Relaxed structures: HfZr2TiSe8

In HfZr2TiSe8, one Se atom in 32 (site 7 of 8) was replaced by P, Cl or Te. All runs used one cell of 48 atoms, in which the atoms and the lattice relaxed.

HfZr2TiSe8 (P3m1), relaxed in vdW-DF3-opt2 (Quantum ESPRESSO):
{"group": "P3m1", "cell": {"a": 3.702, "c": 24.371}, "sites": [["Hf", "1a", 0, 0, 0.0033], ["Se", "1b", "1/3", "2/3", 0.0689], ["Se", "1b", "1/3", "2/3", 0.3106], ["Se", "1b", "1/3", "2/3", 0.563], ["Se", "1b", "1/3", "2/3", 0.8162], ["Se", "1c", "2/3", "1/3", 0.1901], ["Se", "1c", "2/3", "1/3", 0.4301], ["Se", "1c", "2/3", "1/3", 0.6833], ["Se", "1c", "2/3", "1/3", 0.9377], ["Ti", "1a", 0, 0, 0.2504], ["Zr", "1a", 0, 0, 0.4966], ["Zr", "1a", 0, 0, 0.7497]]}

P substituting for Se (site 7 of 8) in HfZr2TiSe8 (P3m1), 1 in 32, relaxed in r2SCAN+D3(BJ) (our DFT code):
{"group": "P3m1", "cell": {"a": 7.439, "c": 24.249}, "sites": [["Hf", "1c", "2/3", "1/3", 0.9968], ["Hf", "3d", 0.1626, 0.3252, 0.9979], ["P", "1a", 0, 0, 0.0569], ["Se", "1a", 0, 0, 0.3146], ["Se", "1a", 0, 0, 0.5695], ["Se", "1a", 0, 0, 0.8106], ["Se", "1b", "1/3", "2/3", 0.1831], ["Se", "1b", "1/3", "2/3", 0.4379], ["Se", "1b", "1/3", "2/3", 0.6918], ["Se", "1b", "1/3", "2/3", 0.9331], ["Se", "3d", 0, 0.5, 0.5695], ["Se", "3d", 0.0005, 0.5002, 0.8108], ["Se", "3d", 0.3318, 0.1659, 0.1826], ["Se", "3d", 0.3334, 0.1667, 0.4379], ["Se", "3d", 0.3337, 0.1668, 0.6919], ["Se", "3d", 0.3354, 0.1677, 0.9313], ["Se", "3d", 0.5005, 0.0009, 0.3142], ["Se", "3d", 0.5007, 0.0014, 0.0614], ["Ti", "1c", "2/3", "1/3", 0.7516], ["Ti", "3d", 0.1666, 0.3333, 0.7514], ["Zr", "1c", "2/3", "1/3", 0.2478], ["Zr", "1c", "2/3", "1/3", 0.5036], ["Zr", "3d", 0.1666, 0.3332, 0.2486], ["Zr", "3d", 0.1667, 0.3333, 0.5036]]}

P substituting for Se (site 7 of 8) in HfZr2TiSe8 (P3m1), 1 in 32, relaxed in rVV10 (our DFT code):
{"group": "P3m1", "cell": {"a": 7.519, "c": 24.349}, "sites": [["Hf", "1c", "2/3", "1/3", 0.9969], ["Hf", "3d", 0.1622, 0.3244, 0.9982], ["P", "1a", 0, 0, 0.0577], ["Se", "1a", 0, 0, 0.3157], ["Se", "1a", 0, 0, 0.5703], ["Se", "1a", 0, 0, 0.8113], ["Se", "1b", "1/3", "2/3", 0.1823], ["Se", "1b", "1/3", "2/3", 0.4368], ["Se", "1b", "1/3", "2/3", 0.6905], ["Se", "1b", "1/3", "2/3", 0.9323], ["Se", "3d", 0, 0.5, 0.5703], ["Se", "3d", 0.0006, 0.5003, 0.8116], ["Se", "3d", 0.3317, 0.1658, 0.1818], ["Se", "3d", 0.3334, 0.1667, 0.4368], ["Se", "3d", 0.3337, 0.1669, 0.6906], ["Se", "3d", 0.3355, 0.1678, 0.9304], ["Se", "3d", 0.5005, 0.0009, 0.3154], ["Se", "3d", 0.5007, 0.0014, 0.0626], ["Ti", "1c", "2/3", "1/3", 0.7515], ["Ti", "3d", 0.1666, 0.3331, 0.7511], ["Zr", "1c", "2/3", "1/3", 0.2479], ["Zr", "1c", "2/3", "1/3", 0.5035], ["Zr", "3d", 0.1666, 0.3332, 0.2488], ["Zr", "3d", 0.1667, 0.3333, 0.5035]]}

P substituting for Se (site 7 of 8) in HfZr2TiSe8 (P3m1), 1 in 32, relaxed in vdW-DF3-opt2 (Quantum ESPRESSO):
{"group": "P3m1", "cell": {"a": 7.394, "c": 24.141}, "sites": [["Hf", "1c", "2/3", "1/3", 0.9969], ["Hf", "3d", 0.1627, 0.3254, 0.9983], ["P", "1a", 0, 0, 0.0592], ["Se", "1a", 0, 0, 0.3162], ["Se", "1a", 0, 0, 0.5707], ["Se", "1a", 0, 0, 0.8114], ["Se", "1b", "1/3", "2/3", 0.182], ["Se", "1b", "1/3", "2/3", 0.4364], ["Se", "1b", "1/3", "2/3", 0.6899], ["Se", "1b", "1/3", "2/3", 0.9319], ["Se", "3d", 0.0006, 0.5003, 0.8116], ["Se", "3d", 0.3314, 0.1657, 0.1815], ["Se", "3d", 0.3333, 0.1667, 0.4364], ["Se", "3d", 0.3338, 0.1669, 0.6901], ["Se", "3d", 0.3352, 0.1676, 0.9301], ["Se", "3d", 0.5, 0, 0.5707], ["Se", "3d", 0.5005, 0.0011, 0.3158], ["Se", "3d", 0.5008, 0.0015, 0.0633], ["Ti", "1c", "2/3", "1/3", 0.7513], ["Ti", "3d", 0.1666, 0.3331, 0.7508], ["Zr", "1c", "2/3", "1/3", 0.248], ["Zr", "1c", "2/3", "1/3", 0.5035], ["Zr", "3d", 0.1666, 0.3332, 0.2489], ["Zr", "3d", 0.1667, 0.3333, 0.5035]]}

Cl substituting for Se (site 7 of 8) in HfZr2TiSe8 (P3m1), 1 in 32, relaxed in r2SCAN+D3(BJ) (our DFT code):
{"group": "P3m1", "cell": {"a": 7.424, "c": 24.542}, "sites": [["Cl", "1a", 0, 0, 0.0571], ["Hf", "1c", "2/3", "1/3", 0.9971], ["Hf", "3d", 0.171, 0.342, 0.9956], ["Se", "1a", 0, 0, 0.3154], ["Se", "1a", 0, 0, 0.5687], ["Se", "1a", 0, 0, 0.8092], ["Se", "1b", "1/3", "2/3", 0.185], ["Se", "1b", "1/3", "2/3", 0.4383], ["Se", "1b", "1/3", "2/3", 0.6911], ["Se", "1b", "1/3", "2/3", 0.9308], ["Se", "3d", 0, 0.5, 0.5687], ["Se", "3d", 0.0021, 0.5011, 0.0613], ["Se", "3d", 0.3305, 0.1653, 0.9334], ["Se", "3d", 0.3328, 0.1664, 0.1847], ["Se", "3d", 0.3334, 0.1667, 0.4383], ["Se", "3d", 0.3334, 0.1667, 0.6911], ["Se", "3d", 0.5001, 0.0001, 0.8093], ["Se", "3d", 0.5003, 0.0005, 0.3152], ["Ti", "1c", "2/3", "1/3", 0.7498], ["Ti", "3d", 0.1666, 0.3333, 0.7499], ["Zr", "1c", "2/3", "1/3", 0.25], ["Zr", "1c", "2/3", "1/3", 0.5036], ["Zr", "3d", 0.1667, 0.3333, 0.5035], ["Zr", "3d", 0.1667, 0.3334, 0.2503]]}

Cl substituting for Se (site 7 of 8) in HfZr2TiSe8 (P3m1), 1 in 32, relaxed in rVV10 (our DFT code):
{"group": "P3m1", "cell": {"a": 7.505, "c": 24.62}, "sites": [["Cl", "1a", 0, 0, 0.0582], ["Hf", "1c", "2/3", "1/3", 0.9975], ["Hf", "3d", 0.1711, 0.3422, 0.9959], ["Se", "1a", 0, 0, 0.3163], ["Se", "1a", 0, 0, 0.5695], ["Se", "1a", 0, 0, 0.8103], ["Se", "1b", "1/3", "2/3", 0.1839], ["Se", "1b", "1/3", "2/3", 0.4371], ["Se", "1b", "1/3", "2/3", 0.6901], ["Se", "1b", "1/3", "2/3", 0.9299], ["Se", "3d", 0, 0.5, 0.5695], ["Se", "3d", 0.002, 0.501, 0.0628], ["Se", "3d", 0.3305, 0.1652, 0.9326], ["Se", "3d", 0.3327, 0.1663, 0.1836], ["Se", "3d", 0.3334, 0.1667, 0.4371], ["Se", "3d", 0.3335, 0.1667, 0.6901], ["Se", "3d", 0.5001, 0.0001, 0.8104], ["Se", "3d", 0.5003, 0.0006, 0.316], ["Ti", "1c", "2/3", "1/3", 0.7498], ["Ti", "3d", 0.1666, 0.3333, 0.75], ["Zr", "1c", "2/3", "1/3", 0.2498], ["Zr", "1c", "2/3", "1/3", 0.5033], ["Zr", "3d", 0.1667, 0.3333, 0.5033], ["Zr", "3d", 0.1667, 0.3334, 0.2502]]}

Cl substituting for Se (site 7 of 8) in HfZr2TiSe8 (P3m1), 1 in 32, relaxed in vdW-DF3-opt2 (Quantum ESPRESSO):
{"group": "P3m1", "cell": {"a": 7.385, "c": 24.417}, "sites": [["Cl", "1a", 0, 0, 0.0582], ["Hf", "1c", "2/3", "1/3", 0.9972], ["Hf", "3d", 0.1707, 0.3414, 0.9959], ["Se", "1a", 0, 0, 0.3169], ["Se", "1a", 0, 0, 0.5699], ["Se", "1a", 0, 0, 0.8101], ["Se", "1b", "1/3", "2/3", 0.184], ["Se", "1b", "1/3", "2/3", 0.4369], ["Se", "1b", "1/3", "2/3", 0.6896], ["Se", "1b", "1/3", "2/3", 0.9296], ["Se", "3d", 0.0001, 0.5, 0.5699], ["Se", "3d", 0.002, 0.501, 0.063], ["Se", "3d", 0.3306, 0.1653, 0.9319], ["Se", "3d", 0.3328, 0.1664, 0.1837], ["Se", "3d", 0.3334, 0.1667, 0.4369], ["Se", "3d", 0.3335, 0.1668, 0.6896], ["Se", "3d", 0.5, 0, 0.8103], ["Se", "3d", 0.5003, 0.0006, 0.3167], ["Ti", "1c", "2/3", "1/3", 0.7495], ["Ti", "3d", 0.1667, 0.3333, 0.7496], ["Zr", "1c", "2/3", "1/3", 0.2502], ["Zr", "1c", "2/3", "1/3", 0.5034], ["Zr", "3d", 0.1667, 0.3333, 0.5034], ["Zr", "3d", 0.1667, 0.3334, 0.2506]]}

Te substituting for Se (site 7 of 8) in HfZr2TiSe8 (P3m1), 1 in 32, relaxed in r2SCAN+D3(BJ) (our DFT code):
{"group": "P3m1", "cell": {"a": 7.459, "c": 24.661}, "sites": [["Hf", "1c", "2/3", "1/3", 0.9945], ["Hf", "3d", 0.1685, 0.3369, 0.9934], ["Se", "1a", 0, 0, 0.3164], ["Se", "1a", 0, 0, 0.5686], ["Se", "1a", 0, 0, 0.8072], ["Se", "1b", "1/3", "2/3", 0.1871], ["Se", "1b", "1/3", "2/3", 0.4395], ["Se", "1b", "1/3", "2/3", 0.6904], ["Se", "1b", "1/3", "2/3", 0.9298], ["Se", "3d", 0.001, 0.5005, 0.3168], ["Se", "3d", 0.3323, 0.1662, 0.9309], ["Se", "3d", 0.3332, 0.1666, 0.4394], ["Se", "3d", 0.3332, 0.1666, 0.6906], ["Se", "3d", 0.3349, 0.1675, 0.1878], ["Se", "3d", 0.5, 0.0001, 0.5685], ["Se", "3d", 0.5001, 0.0002, 0.8074], ["Se", "3d", 0.5001, 0.0003, 0.0576], ["Te", "1a", 0, 0, 0.0688], ["Ti", "1c", "2/3", "1/3", 0.7481], ["Ti", "3d", 0.1671, 0.3341, 0.7492], ["Zr", "1c", "2/3", "1/3", 0.2529], ["Zr", "1c", "2/3", "1/3", 0.504], ["Zr", "3d", 0.1667, 0.3333, 0.504], ["Zr", "3d", 0.1667, 0.3335, 0.252]]}

Te substituting for Se (site 7 of 8) in HfZr2TiSe8 (P3m1), 1 in 32, relaxed in rVV10 (our DFT code):
{"group": "P3m1", "cell": {"a": 7.538, "c": 24.666}, "sites": [["Hf", "1c", "2/3", "1/3", 0.9949], ["Hf", "3d", 0.1685, 0.337, 0.9934], ["Se", "1a", 0, 0, 0.3174], ["Se", "1a", 0, 0, 0.5698], ["Se", "1a", 0, 0, 0.8085], ["Se", "1b", "1/3", "2/3", 0.1857], ["Se", "1b", "1/3", "2/3", 0.4383], ["Se", "1b", "1/3", "2/3", 0.6893], ["Se", "1b", "1/3", "2/3", 0.9285], ["Se", "3d", 0.0011, 0.5006, 0.3179], ["Se", "3d", 0.3325, 0.1662, 0.9297], ["Se", "3d", 0.3332, 0.1666, 0.4382], ["Se", "3d", 0.3334, 0.1667, 0.6894], ["Se", "3d", 0.3351, 0.1676, 0.1864], ["Se", "3d", 0.5, 0.0001, 0.8087], ["Se", "3d", 0.5001, 0.0001, 0.0591], ["Se", "3d", 0.5001, 0.0001, 0.5697], ["Te", "1a", 0, 0, 0.0701], ["Ti", "1c", "2/3", "1/3", 0.7485], ["Ti", "3d", 0.1669, 0.3338, 0.7491], ["Zr", "1c", "2/3", "1/3", 0.2528], ["Zr", "1c", "2/3", "1/3", 0.5039], ["Zr", "3d", 0.1667, 0.3333, 0.504], ["Zr", "3d", 0.1668, 0.3335, 0.2518]]}

Te substituting for Se (site 7 of 8) in HfZr2TiSe8 (P3m1), 1 in 32, relaxed in vdW-DF3-opt2 (Quantum ESPRESSO):
{"group": "P3m1", "cell": {"a": 7.417, "c": 24.472}, "sites": [["Hf", "1c", "2/3", "1/3", 0.9948], ["Hf", "3d", 0.1684, 0.3369, 0.9935], ["Se", "1a", 0, 0, 0.3178], ["Se", "1a", 0, 0, 0.5702], ["Se", "1a", 0, 0, 0.8079], ["Se", "1b", "1/3", "2/3", 0.1856], ["Se", "1b", "1/3", "2/3", 0.4381], ["Se", "1b", "1/3", "2/3", 0.6884], ["Se", "1b", "1/3", "2/3", 0.9283], ["Se", "3d", 0.0011, 0.5005, 0.3184], ["Se", "3d", 0.3323, 0.1661, 0.9293], ["Se", "3d", 0.3328, 0.1664, 0.4378], ["Se", "3d", 0.3329, 0.1664, 0.6892], ["Se", "3d", 0.335, 0.1675, 0.1863], ["Se", "3d", 0.5002, 0.0003, 0.8089], ["Se", "3d", 0.5002, 0.0004, 0.5699], ["Se", "3d", 0.5002, 0.0005, 0.0595], ["Te", "1a", 0, 0, 0.0707], ["Ti", "1c", "2/3", "1/3", 0.7452], ["Ti", "3d", 0.1688, 0.3375, 0.75], ["Zr", "1c", "2/3", "1/3", 0.2528], ["Zr", "1c", "2/3", "1/3", 0.5039], ["Zr", "3d", 0.1666, 0.3333, 0.5039], ["Zr", "3d", 0.1668, 0.3336, 0.2521]]}

Te substituting for Se (site 7 of 8) in HfZr2TiSe8 (P3m1), 1 in 32, relaxed in HSE06+D3(BJ) (our DFT code):
{"group": "P3m1", "cell": {"a": 7.348, "c": 23.827}, "sites": [["Hf", "1c", "2/3", "1/3", 0.9954], ["Hf", "3d", 0.1683, 0.3366, 0.994], ["Se", "1a", 0, 0, 0.3185], ["Se", "1a", 0, 0, 0.5706], ["Se", "1a", 0, 0, 0.8094], ["Se", "1b", "1/3", "2/3", 0.1843], ["Se", "1b", "1/3", "2/3", 0.4366], ["Se", "1b", "1/3", "2/3", 0.6884], ["Se", "1b", "1/3", "2/3", 0.9276], ["Se", "3d", 0.0001, 0.5001, 0.0612], ["Se", "3d", 0.0016, 0.5008, 0.3192], ["Se", "3d", 0.333, 0.1665, 0.9285], ["Se", "3d", 0.3332, 0.1666, 0.4365], ["Se", "3d", 0.3333, 0.1667, 0.6884], ["Se", "3d", 0.3356, 0.1678, 0.1852], ["Se", "3d", 0.5001, 0.0001, 0.8093], ["Se", "3d", 0.5001, 0.0001, 0.5706], ["Te", "1a", 0, 0, 0.0718], ["Ti", "1c", "2/3", "1/3", 0.749], ["Ti", "3d", 0.1666, 0.3332, 0.7489], ["Zr", "1c", "2/3", "1/3", 0.253], ["Zr", "1c", "2/3", "1/3", 0.5035], ["Zr", "3d", 0.1667, 0.3333, 0.5036], ["Zr", "3d", 0.1668, 0.3335, 0.2517]]}
